Relaxed structures: Ga2O3

Films of Ga2O3 with (11-20) faces were cut to different thicknesses. Each has the bulk's composition, and bare surfaces. The in-plane lattice was held at the bulk's, and all atoms relaxed.

The (11-20) surface of Ga2O3 (R-3), 5.1 Å film, relaxed in PBE:
20
Lattice="7.5267 0 0 -0.6343 5.5055 0 0 0 17.5242" pbc="T T F"
O 3.667 4.395 6.553
O 1.285 2.409 6.697
O 6.898 0.76 6.901
Ga 1.259 0.589 7.407
Ga 2.891 3.045 7.464
Ga 5.134 4.938 7.5
Ga -0.285 2.6 7.813
O 5.478 3.048 8.1
O 2.98 1.151 8.175
O 0.225 4.488 8.268
O 0.466 1.602 9.35
O 2.587 3.77 9.256
O 4.86 5.21 9.425
Ga 3.732 0.153 9.712
Ga 5.205 3.32 10.025
Ga 2.188 2.164 10.117
Ga -0.079 5.213 10.06
O 4.075 1.993 10.623
O 2.162 0.344 10.827
O 6.672 3.863 10.971

The (11-20) surface of Ga2O3 (R-3), 7.6 Å film, relaxed in PBE:
30
Lattice="7.5267 0 0 -0.6343 5.5055 0 0 0 20.0707" pbc="T T F"
O 2.32 2.273 6.422
O 4.286 4.672 6.42
O 7.251 1.413 6.696
Ga 3.608 3.207 7.284
Ga 6.172 0.021 7.357
Ga 1.549 0.896 7.356
Ga 7.05 2.848 7.895
O -0.127 4.696 7.859
O 5.237 2.681 8.275
O 2.915 0.958 8.67
O 2.946 3.711 9.123
O 0.445 1.84 9.234
O 5.176 5.464 9.232
Ga 0 0 10.035
Ga 3.763 0 10.035
Ga 2.133 2.211 10.036
Ga 4.759 3.295 10.035
O 1.716 0.041 10.839
O 6.447 3.666 10.837
O 3.946 1.795 10.948
O 3.978 4.548 11.401
O 1.655 2.824 11.796
O 7.019 0.809 12.211
Ga -0.158 2.658 12.176
Ga 5.344 4.609 12.715
Ga 0.721 5.484 12.713
Ga 3.285 2.298 12.787
O -0.358 4.092 13.375
O 4.573 3.233 13.649
O 2.606 0.834 13.65

The (11-20) surface of Ga2O3 (R-3), 10.2 Å film, relaxed in PBE:
40
Lattice="7.5267 0 0 -0.6343 5.5055 0 0 0 22.6172" pbc="T T F"
O 2.871 1.981 6.158
O 4.512 4.655 6.328
O 0.037 1.394 6.67
Ga 1.848 0.714 6.975
O 0.194 4.503 7.013
Ga 3.861 3.147 7.136
Ga 5.937 5.37 7.135
Ga -0.302 2.862 7.745
O 5.41 2.624 8.226
O 2.62 0.94 8.672
O 3.039 3.838 8.879
O 5.801 5.161 9.053
O 0.359 2.288 9.407
Ga 2.202 2.46 9.829
Ga 5.066 3.465 9.96
Ga 2.79 5.447 10.062
Ga 0.008 0.563 10.185
O 4.019 1.84 10.664
O 1.031 5.483 10.916
O 4.015 4.601 11.191
O 6.324 3.657 11.427
O 1.781 2.775 11.701
O 6.954 0.913 11.953
Ga 3.439 2.189 12.432
Ga 0.022 2.811 12.555
Ga 5.273 4.794 12.658
Ga 1.245 0.293 12.788
O 3.088 0.464 13.21
O 4.537 3.097 13.564
O -0.227 4.42 13.739
O 0.826 1.813 13.946
O 5.563 0.129 14.391
Ga 3.114 5.397 14.873
Ga 4.402 2.888 15.483
Ga 6.478 5.111 15.482
Ga 1.598 2.038 15.642
O 2.618 3.756 15.604
O 3.409 1.358 15.948
O 5.827 3.603 16.289
O 0.575 0.771 16.459
